Relaxed structures: Sn2SSe3

The amount of In in Sn2SSe3 was varied, by putting it in place of one Sn atom (next to 1 S and 5 Se) in cells of 24 and 12 atoms. In each cell the atoms and the lattice relaxed.

Sn2SSe3 (P21/m), relaxed in rev-vdW-DF2 (VASP):
{"group": "P2_1/m", "cell": {"a": 6.61, "b": 3.826, "c": 12.097, "beta": 90.35}, "sites": [["S", "2e", 0.0842, 0.75, 0.3754], ["Se", "2e", 0.081, 0.75, 0.8787], ["Se", "2e", 0.4108, 0.75, 0.6119], ["Se", "2e", 0.4166, 0.75, 0.1228], ["Sn", "2e", 0.2453, 0.25, 0.7461], ["Sn", "2e", 0.2502, 0.25, 0.2564]]}

Sn2SSe3 (P21/m), relaxed in r2SCAN+rVV10 (VASP):
{"group": "P2_1/m", "cell": {"a": 6.545, "b": 3.786, "c": 12.38, "beta": 90.33}, "sites": [["S", "2e", 0.0851, 0.75, 0.3703], ["Se", "2e", 0.0816, 0.75, 0.8743], ["Se", "2e", 0.4115, 0.75, 0.6174], ["Se", "2e", 0.4173, 0.75, 0.1269], ["Sn", "2e", 0.2454, 0.25, 0.7463], ["Sn", "2e", 0.2503, 0.25, 0.2552]]}

Sn2SSe3 (P21/m), relaxed in optB88-vdW (SIESTA):
{"group": "P2_1/m", "cell": {"a": 6.739, "b": 3.898, "c": 11.911, "beta": 90.42}, "sites": [["S", "2e", 0.0828, 0.75, 0.3801], ["Se", "2e", 0.0811, 0.75, 0.8814], ["Se", "2e", 0.4103, 0.75, 0.6083], ["Se", "2e", 0.4149, 0.75, 0.1207], ["Sn", "2e", 0.2456, 0.25, 0.746], ["Sn", "2e", 0.2492, 0.25, 0.2579]]}

In substituting for Sn (next to 1 S and 5 Se) in Sn2SSe3 (P21/m), 12.5% In, relaxed in rev-vdW-DF2 (VASP):
24
Lattice="-6.6828 -3.8346 -0.0248 6.6828 -3.8346 0.0248 0.0381 3.8346 11.6914" pbc="T T T"
Se -0.516 -6.689 1.38
Se -3.879 -4.793 1.382
Se 2.779 -4.793 1.44
Se -0.516 -2.897 1.38
Sn -1.634 -4.793 2.963
Sn -5.024 -2.878 2.997
Sn 1.659 -2.874 3.021
In -1.628 -0.959 2.971
S 0.588 -0.959 4.433
S 0.541 -4.793 4.452
Se -2.781 -2.897 4.581
Se 3.902 -2.855 4.605
Se -3.876 -0.959 7.078
Se 2.801 -0.959 7.095
S -0.519 -2.873 7.249
S -0.519 0.956 7.249
Sn 1.675 -2.878 8.716
Sn -1.627 -0.959 8.684
Sn 5.052 -0.959 8.694
Sn 1.675 0.96 8.716
Se 0.575 -0.959 10.312
Se -2.761 0.963 10.28
Se 3.922 0.954 10.305
Se 0.566 2.876 10.311

In substituting for Sn (next to 1 S and 5 Se) in Sn2SSe3 (P21/m), 12.5% In, relaxed in r2SCAN+rVV10 (VASP) (doubtful: it relaxed to a cell whose proportions differ from the given one's by over 8%):
24
Lattice="-6.5649 -3.754 0.0165 6.5649 -3.754 -0.0165 -0.0376 3.754 12.426" pbc="T T T"
Se -0.512 -6.538 1.539
Se -0.512 -2.847 1.539
Se -3.831 -4.692 1.576
Se 2.696 -4.692 1.574
Sn -1.625 -4.692 3.147
Sn -4.943 -2.82 3.207
Sn 1.622 -2.811 3.19
In -1.62 -0.938 3.165
S 0.526 -4.692 4.614
S 0.571 -0.938 4.607
Se -2.738 -2.848 4.774
Se 3.827 -2.783 4.758
Se -3.88 -0.938 7.678
Se 2.684 -0.938 7.662
S -0.576 -2.817 7.823
S -0.576 0.94 7.823
Sn 4.897 -0.938 9.237
Sn 1.587 -2.814 9.269
Sn -1.665 -0.938 9.252
Sn 1.587 0.937 9.269
Se 3.796 0.939 10.836
Se 0.501 -0.938 10.861
Se -2.769 0.938 10.853
Se 0.503 2.815 10.86

In substituting for Sn (next to 1 S and 5 Se) in Sn2SSe3 (P21/m), 12.5% In, relaxed in optB88-vdW (SIESTA):
24
Lattice="-6.8187 -3.9344 0.0075 6.8187 -3.9344 -0.0075 -0.0167 3.9344 11.4489" pbc="T T T"
Se -0.554 -6.868 1.33
Se -3.975 -4.918 1.337
Se -0.554 -2.968 1.33
Se 2.828 -4.918 1.363
Sn -1.676 -4.918 2.921
Sn 1.689 -2.95 2.945
In -1.664 -0.984 2.92
Sn -5.13 -2.952 2.952
S 0.555 -4.918 4.404
S 0.597 -0.984 4.382
Se -2.832 -2.962 4.52
Se 3.987 -2.939 4.513
Se -4.012 -0.984 6.916
Se 2.803 -0.984 6.905
S -0.582 -2.946 7.049
S -0.582 0.979 7.049
Sn 1.658 -2.953 8.527
Sn -1.71 -0.984 8.511
Sn 5.109 -0.984 8.488
Sn 1.658 0.985 8.527
Se 0.546 -0.984 10.136
Se -2.856 0.989 10.116
Se 3.963 0.978 10.109
Se 0.535 2.951 10.135

In substituting for Sn (next to 1 S and 5 Se) in Sn2SSe3 (P21/m), 25% In, relaxed in rev-vdW-DF2 (VASP):
12
Lattice="0 -3.8338 0 -6.7372 0 -0.0634 -0.0973 0 -11.4069" pbc="T T T"
Se -0.6 -2.875 -10.101
Se -4.015 -0.958 -10.08
Sn -5.172 -2.875 -8.507
In -1.729 -0.958 -8.516
S -6.254 -0.958 -7.096
Se -2.926 -2.875 -6.905
Se -3.943 -0.958 -4.588
S -0.57 -2.875 -4.374
Sn -5.094 -2.875 -2.965
Sn -1.679 -0.958 -2.954
Se -2.827 -2.875 -1.364
Se -6.199 -0.958 -1.372

In substituting for Sn (next to 1 S and 5 Se) in Sn2SSe3 (P21/m), 25% In, relaxed in r2SCAN+rVV10 (VASP) (doubtful: it relaxed to a cell whose proportions differ from the given one's by over 8%):
12
Lattice="0 -3.7598 0 -6.5468 0 0.0138 0.0448 0 -12.3311" pbc="T T T"
Se -0.44 -2.82 -10.829
Se -3.84 -0.94 -10.761
In -1.567 -0.94 -9.175
Sn -4.889 -2.82 -9.095
S -5.957 -0.94 -7.692
Se -2.705 -2.82 -7.559
Se -3.825 -0.94 -4.75
S -0.534 -2.82 -4.605
Sn -1.617 -0.94 -3.172
Sn -4.922 -2.82 -3.144
Se -2.716 -2.82 -1.571
Se -6 -0.94 -1.551

In substituting for Sn (next to 1 S and 5 Se) in Sn2SSe3 (P21/m), 25% In, relaxed in optB88-vdW (SIESTA):
12
Lattice="0 -3.9627 0 -6.8631 0 -0.0559 -0.0891 0 -11.1292" pbc="T T T"
Se -0.631 -2.972 -9.879
Se -4.074 -0.991 -9.885
Sn -5.253 -2.972 -8.317
In -1.744 -0.991 -8.309
S -6.349 -0.991 -6.886
Se -2.95 -2.972 -6.742
Se -4.029 -0.991 -4.489
S -0.586 -2.972 -4.31
Sn -5.196 -2.972 -2.876
Sn -1.711 -0.991 -2.871
Se -2.877 -2.972 -1.274
Se -6.313 -0.991 -1.275
